Relaxed structures: Cu2As2O7

A uniaxial stress strained Cu2As2O7 along [001]. Positive strain is tensile. The atoms and the rest of the lattice relaxed, so that the only stress is the imposed one.

Cu2As2O7 (C2/m), spin-polarized, unstable to distortion according to a learned potential, relaxed in r2SCAN (VASP):
{"group": "C2/m", "cell": {"a": 7.175, "b": 8.254, "c": 4.907, "beta": 110.98}, "sites": [["As", "4i", 0.2083, 0, 0.9041], ["Cu", "4h", 0, 0.3141, 0.5], ["O", "2a", 0, 0, 0], ["O", "4i", 0.0981, 0.5, 0.7691], ["O", "8j", 0.2096, 0.1686, 0.7149]]}

Cu2As2O7 (C2/m), -1.6% uniaxial strain along [001], spin-polarized, relaxed in r2SCAN (VASP):
{"group": "C2/m", "cell": {"a": 7.198, "b": 8.29, "c": 4.827, "beta": 110.48}, "sites": [["As", "4i", 0.2077, 0, 0.9024], ["Cu", "4h", 0, 0.3138, 0.5], ["O", "2a", 0, 0, 0], ["O", "4i", 0.0998, 0.5, 0.7689], ["O", "8j", 0.2092, 0.1682, 0.7114]]}

Cu2As2O7 (C2/m), -1.6% uniaxial strain along [001], spin-polarized, relaxed in PBEsol (VASP):
{"group": "C2/m", "cell": {"a": 7.263, "b": 8.286, "c": 4.85, "beta": 111.05}, "sites": [["As", "4i", 0.2071, 0, 0.9015], ["Cu", "4h", 0, 0.314, 0.5], ["O", "2a", 0, 0, 0], ["O", "4i", 0.0964, 0.5, 0.766], ["O", "8j", 0.2085, 0.1703, 0.7098]]}

Cu2As2O7 (C2/m), -0.8% uniaxial strain along [001], spin-polarized, relaxed in r2SCAN (VASP):
{"group": "C2/m", "cell": {"a": 7.184, "b": 8.271, "c": 4.868, "beta": 110.72}, "sites": [["As", "4i", 0.2081, 0, 0.9033], ["Cu", "4h", 0, 0.314, 0.5], ["O", "2a", 0, 0, 0], ["O", "4i", 0.0989, 0.5, 0.769], ["O", "8j", 0.2095, 0.1684, 0.7131]]}

Cu2As2O7 (C2/m), -0.8% uniaxial strain along [001], spin-polarized, relaxed in PBEsol (VASP):
{"group": "C2/m", "cell": {"a": 7.247, "b": 8.267, "c": 4.891, "beta": 111.28}, "sites": [["As", "4i", 0.2075, 0, 0.9024], ["Cu", "4h", 0, 0.3141, 0.5], ["O", "2a", 0, 0, 0], ["O", "4i", 0.0954, 0.5, 0.7662], ["O", "8j", 0.2089, 0.1705, 0.7117]]}

Cu2As2O7 (C2/m), +0.8% uniaxial strain along [001], spin-polarized, relaxed in r2SCAN (VASP):
{"group": "C2/m", "cell": {"a": 7.169, "b": 8.237, "c": 4.947, "beta": 111.27}, "sites": [["As", "4i", 0.2083, 0, 0.905], ["Cu", "4h", 0, 0.3143, 0.5], ["O", "2a", 0, 0, 0], ["O", "4i", 0.0974, 0.5, 0.7691], ["O", "8j", 0.2097, 0.1688, 0.7166]]}

Cu2As2O7 (C2/m), +0.8% uniaxial strain along [001], spin-polarized, relaxed in PBEsol (VASP):
{"group": "C2/m", "cell": {"a": 7.237, "b": 8.233, "c": 4.97, "beta": 111.87}, "sites": [["As", "4i", 0.2076, 0, 0.9043], ["Cu", "4h", 0, 0.3144, 0.5], ["O", "2a", 0, 0, 0], ["O", "4i", 0.0939, 0.5, 0.7663], ["O", "8j", 0.209, 0.1708, 0.7153]]}

Cu2As2O7 (C2/m), +1.6% uniaxial strain along [001], spin-polarized, relaxed in r2SCAN (VASP):
{"group": "C2/m", "cell": {"a": 7.167, "b": 8.221, "c": 4.986, "beta": 111.58}, "sites": [["As", "4i", 0.2083, 0, 0.9058], ["Cu", "4h", 0, 0.3145, 0.5], ["O", "2a", 0, 0, 0], ["O", "4i", 0.0967, 0.5, 0.7692], ["O", "8j", 0.2096, 0.1689, 0.7184]]}

Cu2As2O7 (C2/m), +1.6% uniaxial strain along [001], spin-polarized, relaxed in PBEsol (VASP):
{"group": "C2/m", "cell": {"a": 7.237, "b": 8.216, "c": 5.01, "beta": 112.2}, "sites": [["As", "4i", 0.2075, 0, 0.9052], ["Cu", "4h", 0, 0.3146, 0.5], ["O", "2a", 0, 0, 0], ["O", "4i", 0.0933, 0.5, 0.7661], ["O", "8j", 0.2089, 0.1709, 0.7172]]}

Cu2As2O7 (C2/m), +1.6% uniaxial strain along [001], other dimensions held, spin-polarized, relaxed in r2SCAN (VASP):
{"group": "C2/m", "cell": {"a": 7.19, "b": 8.254, "c": 4.986, "beta": 111.3}, "sites": [["As", "4i", 0.2081, 0, 0.9062], ["Cu", "4h", 0, 0.3142, 0.5], ["O", "2a", 0, 0, 0], ["O", "4i", 0.0981, 0.5, 0.7691], ["O", "8j", 0.2087, 0.1684, 0.7183]]}

Cu2As2O7 (C2/m), +1.6% uniaxial strain along [001], other dimensions held, spin-polarized, relaxed in PBEsol (VASP):
{"group": "C2/m", "cell": {"a": 7.255, "b": 8.249, "c": 5.01, "beta": 111.87}, "sites": [["As", "4i", 0.2074, 0, 0.9055], ["Cu", "4h", 0, 0.3144, 0.5], ["O", "2a", 0, 0, 0], ["O", "4i", 0.0946, 0.5, 0.766], ["O", "8j", 0.208, 0.1705, 0.717]]}
